Relaxed structures: Cd5SSeTe3

The Se and Te atoms of Cd5SSeTe3 were arranged in different patterns on the sites that they share. All patterns used one cell of 20 atoms with 8 of these sites, and the atoms and the lattice relaxed.

Cd5SSeTe3 (R3m), R3m order with 14% unlike pairs, relaxed in r2SCAN (VASP):
{"group": "R3m", "cell": {"a": 4.486, "c": 54.88}, "sites": [["Cd", "3a", 0, 0, 0.0982], ["Cd", "3a", 0, 0, 0.2982], ["Cd", "3a", 0, 0, 0.5024], ["Cd", "3a", 0, 0, 0.6942], ["Cd", "3a", 0, 0, 0.9067], ["S", "3a", 0, 0, 0.2517], ["Se", "3a", 0, 0, 0.6458], ["Te", "3a", 0, 0, 0.0468], ["Te", "3a", 0, 0, 0.451], ["Te", "3a", 0, 0, 0.855]]}

Cd5SSeTe3 (R3m), R3m order with 14% unlike pairs, relaxed in PBEsol (VASP):
{"group": "R3m", "cell": {"a": 4.446, "c": 54.358}, "sites": [["Cd", "3a", 0, 0, 0.0934], ["Cd", "3a", 0, 0, 0.3057], ["Cd", "3a", 0, 0, 0.4977], ["Cd", "3a", 0, 0, 0.7018], ["Cd", "3a", 0, 0, 0.9017], ["S", "3a", 0, 0, 0.7484], ["Se", "3a", 0, 0, 0.3541], ["Te", "3a", 0, 0, 0.1451], ["Te", "3a", 0, 0, 0.549], ["Te", "3a", 0, 0, 0.9531]]}

Cd5SSeTe3 (R3m), R3m order with 29% unlike pairs, relaxed in r2SCAN (VASP):
{"group": "R3m", "cell": {"a": 4.486, "c": 54.921}, "sites": [["Cd", "3a", 0, 0, 0.0966], ["Cd", "3a", 0, 0, 0.3011], ["Cd", "3a", 0, 0, 0.5008], ["Cd", "3a", 0, 0, 0.7052], ["Cd", "3a", 0, 0, 0.8968], ["S", "3a", 0, 0, 0.7515], ["Se", "3a", 0, 0, 0.5491], ["Te", "3a", 0, 0, 0.1482], ["Te", "3a", 0, 0, 0.3525], ["Te", "3a", 0, 0, 0.9484]]}

Cd5SSeTe3 (R3m), R3m order with 29% unlike pairs, relaxed in PBEsol (VASP):
{"group": "R3m", "cell": {"a": 4.446, "c": 54.39}, "sites": [["Cd", "3a", 0, 0, 0.0965], ["Cd", "3a", 0, 0, 0.3011], ["Cd", "3a", 0, 0, 0.5007], ["Cd", "3a", 0, 0, 0.7051], ["Cd", "3a", 0, 0, 0.8968], ["S", "3a", 0, 0, 0.7515], ["Se", "3a", 0, 0, 0.5491], ["Te", "3a", 0, 0, 0.1482], ["Te", "3a", 0, 0, 0.3524], ["Te", "3a", 0, 0, 0.9484]]}

Cd5SSeTe3 (R3m), R3m order with 21% unlike pairs, relaxed in r2SCAN (VASP):
{"group": "R3m", "cell": {"a": 4.486, "c": 109.8}, "sites": [["Cd", "3a", 0, 0, 0.0471], ["Cd", "3a", 0, 0, 0.1492], ["Cd", "3a", 0, 0, 0.2492], ["Cd", "3a", 0, 0, 0.3513], ["Cd", "3a", 0, 0, 0.4512], ["Cd", "3a", 0, 0, 0.5471], ["Cd", "3a", 0, 0, 0.6533], ["Cd", "3a", 0, 0, 0.7492], ["Cd", "3a", 0, 0, 0.8514], ["Cd", "3a", 0, 0, 0.9513], ["S", "3a", 0, 0, 0.3745], ["S", "3a", 0, 0, 0.8746], ["Se", "3a", 0, 0, 0.4754], ["Se", "3a", 0, 0, 0.6775], ["Te", "3a", 0, 0, 0.0729], ["Te", "3a", 0, 0, 0.1751], ["Te", "3a", 0, 0, 0.2749], ["Te", "3a", 0, 0, 0.5729], ["Te", "3a", 0, 0, 0.7749], ["Te", "3a", 0, 0, 0.977]]}

Cd5SSeTe3 (R3m), R3m order with 21% unlike pairs, relaxed in PBEsol (VASP):
{"group": "R3m", "cell": {"a": 4.446, "c": 108.745}, "sites": [["Cd", "3a", 0, 0, 0.0471], ["Cd", "3a", 0, 0, 0.1493], ["Cd", "3a", 0, 0, 0.2492], ["Cd", "3a", 0, 0, 0.3513], ["Cd", "3a", 0, 0, 0.4512], ["Cd", "3a", 0, 0, 0.5471], ["Cd", "3a", 0, 0, 0.6533], ["Cd", "3a", 0, 0, 0.7492], ["Cd", "3a", 0, 0, 0.8514], ["Cd", "3a", 0, 0, 0.9513], ["S", "3a", 0, 0, 0.3746], ["S", "3a", 0, 0, 0.8746], ["Se", "3a", 0, 0, 0.4754], ["Se", "3a", 0, 0, 0.6775], ["Te", "3a", 0, 0, 0.0729], ["Te", "3a", 0, 0, 0.1751], ["Te", "3a", 0, 0, 0.2749], ["Te", "3a", 0, 0, 0.5729], ["Te", "3a", 0, 0, 0.7749], ["Te", "3a", 0, 0, 0.9769]]}

Cd5SSeTe3 (R3m), R3m order with 7% unlike pairs, relaxed in r2SCAN (VASP):
{"group": "R3m", "cell": {"a": 4.485, "c": 109.777}, "sites": [["Cd", "3a", 0, 0, 0.0507], ["Cd", "3a", 0, 0, 0.1489], ["Cd", "3a", 0, 0, 0.2488], ["Cd", "3a", 0, 0, 0.355], ["Cd", "3a", 0, 0, 0.4467], ["Cd", "3a", 0, 0, 0.5467], ["Cd", "3a", 0, 0, 0.653], ["Cd", "3a", 0, 0, 0.7486], ["Cd", "3a", 0, 0, 0.851], ["Cd", "3a", 0, 0, 0.9509], ["S", "3a", 0, 0, 0.3782], ["S", "3a", 0, 0, 0.8741], ["Se", "3a", 0, 0, 0.0749], ["Se", "3a", 0, 0, 0.7729], ["Te", "3a", 0, 0, 0.1746], ["Te", "3a", 0, 0, 0.2745], ["Te", "3a", 0, 0, 0.4726], ["Te", "3a", 0, 0, 0.5725], ["Te", "3a", 0, 0, 0.6787], ["Te", "3a", 0, 0, 0.9766]]}

Cd5SSeTe3 (R3m), R3m order with 7% unlike pairs, relaxed in PBEsol (VASP):
{"group": "R3m", "cell": {"a": 4.445, "c": 108.73}, "sites": [["Cd", "3a", 0, 0, 0.0506], ["Cd", "3a", 0, 0, 0.149], ["Cd", "3a", 0, 0, 0.2489], ["Cd", "3a", 0, 0, 0.355], ["Cd", "3a", 0, 0, 0.4468], ["Cd", "3a", 0, 0, 0.5467], ["Cd", "3a", 0, 0, 0.6529], ["Cd", "3a", 0, 0, 0.7486], ["Cd", "3a", 0, 0, 0.851], ["Cd", "3a", 0, 0, 0.9509], ["S", "3a", 0, 0, 0.3782], ["S", "3a", 0, 0, 0.8742], ["Se", "3a", 0, 0, 0.0749], ["Se", "3a", 0, 0, 0.773], ["Te", "3a", 0, 0, 0.1746], ["Te", "3a", 0, 0, 0.2745], ["Te", "3a", 0, 0, 0.4726], ["Te", "3a", 0, 0, 0.5725], ["Te", "3a", 0, 0, 0.6786], ["Te", "3a", 0, 0, 0.9766]]}
